Relaxed structures: NiCuAl

In NiCuAl, every Ni atom was replaced by Ti or Co. Each began in the structure of NiCuAl, and the atoms and the lattice relaxed within its symmetry.

NiCuAl (I4mm), relaxed in RPBE (GPAW):
{"group": "I4mm", "cell": {"a": 2.972, "c": 8.522}, "sites": [["Al", "2a", 0, 0, 0.34], ["Cu", "2a", 0, 0, 0.666], ["Ni", "2a", 0, 0, 0.994]]}

TiCuAl (I4mm), relaxed in RPBE (GPAW):
{"group": "I4mm", "cell": {"a": 2.888, "c": 10.792}, "sites": [["Al", "2a", 0, 0, 0.3228], ["Cu", "2a", 0, 0, 0.6742], ["Ti", "2a", 0, 0, 0.003]]}

CoCuAl (I4mm), relaxed in RPBE (GPAW):
{"group": "I4mm", "cell": {"a": 2.891, "c": 8.875}, "sites": [["Al", "2a", 0, 0, 0.3414], ["Co", "2a", 0, 0, 0.9936], ["Cu", "2a", 0, 0, 0.665]]}

TiCuAl (I4mm), held on the lattice of NiCuAl, relaxed in PBEsol (VASP):
{"group": "I4mm", "cell": {"a": 2.916, "c": 8.271}, "sites": [["Al", "2a", 0, 0, 0.322], ["Cu", "2a", 0, 0, 0.6745], ["Ti", "2a", 0, 0, 0.0034]]}

TiCuAl (I4mm), held on the lattice of NiCuAl, relaxed in RPBE (GPAW):
{"group": "I4mm", "cell": {"a": 2.972, "c": 8.521}, "sites": [["Al", "2a", 0, 0, 0.3216], ["Cu", "2a", 0, 0, 0.6753], ["Ti", "2a", 0, 0, 0.0031]]}
